Relaxed structures: PtPdAu2

A uniaxial stress strained PtPdAu2 along [100]. Positive strain is tensile. Indices refer to the conventional cell of the ordered crystal (P2/m). On the hexagonal axes of the simpler crystal in which Pd and Pt aren't told apart, [100] is of the type <10-10>. The atoms and the rest of the lattice relaxed, so that the only stress is the imposed one.

PtPdAu2 (P2/m), relaxed in PBEsol (VASP):
{"group": "P2/m", "cell": {"a": 4.876, "b": 2.817, "c": 13.806, "beta": 90.05}, "sites": [["Au", "1a", 0, 0, 0], ["Au", "1e", 0.5, 0.5, 0], ["Au", "2m", 0.3337, 0, 0.333], ["Au", "2n", 0.1671, 0.5, 0.6663], ["Pd", "1h", 0.5, 0.5, 0.5], ["Pd", "2m", 0.3326, 0, 0.8328], ["Pt", "1c", 0, 0, 0.5], ["Pt", "2n", 0.1669, 0.5, 0.1661]]}

PtPdAu2 (P2/m), -1.5% uniaxial strain along [100], relaxed in PBEsol (VASP):
{"group": "P2/m", "cell": {"a": 4.803, "b": 2.837, "c": 13.864, "beta": 90.64}, "sites": [["Au", "1a", 0, 0, 0], ["Au", "1e", 0.5, 0.5, 0], ["Au", "2m", 0.3336, 0, 0.333], ["Au", "2n", 0.1671, 0.5, 0.6664], ["Pd", "1h", 0.5, 0.5, 0.5], ["Pd", "2m", 0.3326, 0, 0.8328], ["Pt", "1c", 0, 0, 0.5], ["Pt", "2n", 0.1669, 0.5, 0.1661]]}

PtPdAu2 (P2/m), -0.75% uniaxial strain along [100], relaxed in PBEsol (VASP):
{"group": "P2/m", "cell": {"a": 4.84, "b": 2.826, "c": 13.836, "beta": 90.33}, "sites": [["Au", "1a", 0, 0, 0], ["Au", "1e", 0.5, 0.5, 0], ["Au", "2m", 0.3337, 0, 0.333], ["Au", "2n", 0.1671, 0.5, 0.6664], ["Pd", "1h", 0.5, 0.5, 0.5], ["Pd", "2m", 0.3326, 0, 0.8328], ["Pt", "1c", 0, 0, 0.5], ["Pt", "2n", 0.1669, 0.5, 0.1661]]}

PtPdAu2 (P2/m), +0.75% uniaxial strain along [100], relaxed in PBEsol (VASP):
{"group": "P2/m", "cell": {"a": 4.913, "b": 2.809, "c": 13.772, "beta": 90.19}, "sites": [["Au", "1a", 0, 0, 0], ["Au", "1e", 0.5, 0.5, 0], ["Au", "2m", 0.3337, 0, 0.667], ["Au", "2n", 0.1671, 0.5, 0.3337], ["Pd", "1h", 0.5, 0.5, 0.5], ["Pd", "2m", 0.3327, 0, 0.1672], ["Pt", "1c", 0, 0, 0.5], ["Pt", "2n", 0.1669, 0.5, 0.8339]]}

PtPdAu2 (P2/m), +1.5% uniaxial strain along [100], relaxed in PBEsol (VASP):
{"group": "P2/m", "cell": {"a": 4.95, "b": 2.802, "c": 13.736, "beta": 90.42}, "sites": [["Au", "1a", 0, 0, 0], ["Au", "1e", 0.5, 0.5, 0], ["Au", "2m", 0.3338, 0, 0.667], ["Au", "2n", 0.1671, 0.5, 0.3337], ["Pd", "1h", 0.5, 0.5, 0.5], ["Pd", "2m", 0.3328, 0, 0.1672], ["Pt", "1c", 0, 0, 0.5], ["Pt", "2n", 0.1669, 0.5, 0.8339]]}

PtPdAu2 (P2/m), +1.5% uniaxial strain along [100], other dimensions held, relaxed in PBEsol (VASP):
{"group": "P2/m", "cell": {"a": 4.95, "b": 2.817, "c": 13.806, "beta": 90.05}, "sites": [["Au", "1a", 0, 0, 0], ["Au", "1e", 0.5, 0.5, 0], ["Au", "2m", 0.3337, 0, 0.3329], ["Au", "2n", 0.167, 0.5, 0.6663], ["Pd", "1h", 0.5, 0.5, 0.5], ["Pd", "2m", 0.3326, 0, 0.8328], ["Pt", "1c", 0, 0, 0.5], ["Pt", "2n", 0.1669, 0.5, 0.166]]}
